Relaxed structures: Ta2Mo3C2N3

In Ta2Mo3C2N3, every Mo atom was replaced by Ti, Cr or W. Each began in the structure of Ta2Mo3C2N3, and the atoms and the lattice relaxed within its symmetry.

Ta2Mo3C2N3 (P3m1), relaxed in PBEsol (Quantum ESPRESSO):
{"group": "P3m1", "cell": {"a": 2.904, "c": 14.138}, "sites": [["C", "1a", 0, 0, 0.1064], ["C", "1a", 0, 0, 0.7031], ["Mo", "1b", "1/3", "2/3", 0.2015], ["Mo", "1b", "1/3", "2/3", 0.3981], ["Mo", "1b", "1/3", "2/3", 0.799], ["N", "1a", 0, 0, 0.3012], ["N", "1a", 0, 0, 0.4941], ["N", "1a", 0, 0, 0.8971], ["Ta", "1b", "1/3", "2/3", 0.0008], ["Ta", "1b", "1/3", "2/3", 0.5987]]}

Ta2Ti3C2N3 (P3m1), relaxed in r2SCAN (VASP):
{"group": "P3m1", "cell": {"a": 2.968, "c": 13.833}, "sites": [["C", "1a", 0, 0, 0.1044], ["C", "1a", 0, 0, 0.7009], ["N", "1a", 0, 0, 0.3027], ["N", "1a", 0, 0, 0.4944], ["N", "1a", 0, 0, 0.8989], ["Ta", "1b", "1/3", "2/3", 0.0025], ["Ta", "1b", "1/3", "2/3", 0.5991], ["Ti", "1b", "1/3", "2/3", 0.202], ["Ti", "1b", "1/3", "2/3", 0.3964], ["Ti", "1b", "1/3", "2/3", 0.7988]]}

Ta2Ti3C2N3 (P3m1), relaxed in PBEsol (Quantum ESPRESSO):
{"group": "P3m1", "cell": {"a": 2.944, "c": 13.755}, "sites": [["C", "1a", 0, 0, 0.1042], ["C", "1a", 0, 0, 0.7005], ["N", "1a", 0, 0, 0.3026], ["N", "1a", 0, 0, 0.4946], ["N", "1a", 0, 0, 0.899], ["Ta", "1b", "1/3", "2/3", 0.0021], ["Ta", "1b", "1/3", "2/3", 0.5989], ["Ti", "1b", "1/3", "2/3", 0.2025], ["Ti", "1b", "1/3", "2/3", 0.3963], ["Ti", "1b", "1/3", "2/3", 0.7993]]}

Ta2Cr3C2N3 (P3m1), relaxed in PBEsol (Quantum ESPRESSO):
{"group": "P3m1", "cell": {"a": 2.801, "c": 13.509}, "sites": [["C", "1a", 0, 0, 0.1161], ["C", "1a", 0, 0, 0.7086], ["Cr", "1b", "1/3", "2/3", 0.2069], ["Cr", "1b", "1/3", "2/3", 0.3934], ["Cr", "1b", "1/3", "2/3", 0.7994], ["N", "1a", 0, 0, 0.3001], ["N", "1a", 0, 0, 0.4848], ["N", "1a", 0, 0, 0.8924], ["Ta", "1b", "1/3", "2/3", 0.0026], ["Ta", "1b", "1/3", "2/3", 0.5957]]}

Ta2W3C2N3 (P3m1), relaxed in r2SCAN (VASP):
{"group": "P3m1", "cell": {"a": 2.926, "c": 14.311}, "sites": [["C", "1a", 0, 0, 0.1062], ["C", "1a", 0, 0, 0.7033], ["N", "1a", 0, 0, 0.3013], ["N", "1a", 0, 0, 0.4935], ["N", "1a", 0, 0, 0.8968], ["Ta", "1b", "1/3", "2/3", 0.0012], ["Ta", "1b", "1/3", "2/3", 0.6002], ["W", "1b", "1/3", "2/3", 0.2], ["W", "1b", "1/3", "2/3", 0.3988], ["W", "1b", "1/3", "2/3", 0.7987]]}

Ta2W3C2N3 (P3m1), relaxed in PBEsol (Quantum ESPRESSO):
{"group": "P3m1", "cell": {"a": 2.909, "c": 14.23}, "sites": [["C", "1a", 0, 0, 0.1058], ["C", "1a", 0, 0, 0.7031], ["N", "1a", 0, 0, 0.3012], ["N", "1a", 0, 0, 0.4941], ["N", "1a", 0, 0, 0.897], ["Ta", "1b", "1/3", "2/3", 0.001], ["Ta", "1b", "1/3", "2/3", 0.5997], ["W", "1b", "1/3", "2/3", 0.2004], ["W", "1b", "1/3", "2/3", 0.3988], ["W", "1b", "1/3", "2/3", 0.799]]}

Ta2Cr3C2N3 (P3m1), held on the lattice of Ta2Mo3C2N3, relaxed in r2SCAN (VASP):
{"group": "P3m1", "cell": {"a": 2.926, "c": 14.235}, "sites": [["C", "1a", 0, 0, 0.1156], ["C", "1a", 0, 0, 0.7085], ["Cr", "1b", "1/3", "2/3", 0.2051], ["Cr", "1b", "1/3", "2/3", 0.393], ["Cr", "1b", "1/3", "2/3", 0.798], ["N", "1a", 0, 0, 0.3018], ["N", "1a", 0, 0, 0.4869], ["N", "1a", 0, 0, 0.8945], ["Ta", "1b", "1/3", "2/3", 0.0014], ["Ta", "1b", "1/3", "2/3", 0.5952]]}

Ta2Cr3C2N3 (P3m1), held on the lattice of Ta2Mo3C2N3, relaxed in PBEsol (Quantum ESPRESSO):
{"group": "P3m1", "cell": {"a": 2.904, "c": 14.138}, "sites": [["C", "1a", 0, 0, 0.1153], ["C", "1a", 0, 0, 0.7083], ["Cr", "1b", "1/3", "2/3", 0.2058], ["Cr", "1b", "1/3", "2/3", 0.3935], ["Cr", "1b", "1/3", "2/3", 0.7987], ["N", "1a", 0, 0, 0.3007], ["N", "1a", 0, 0, 0.4864], ["N", "1a", 0, 0, 0.8938], ["Ta", "1b", "1/3", "2/3", 0.0018], ["Ta", "1b", "1/3", "2/3", 0.5957]]}
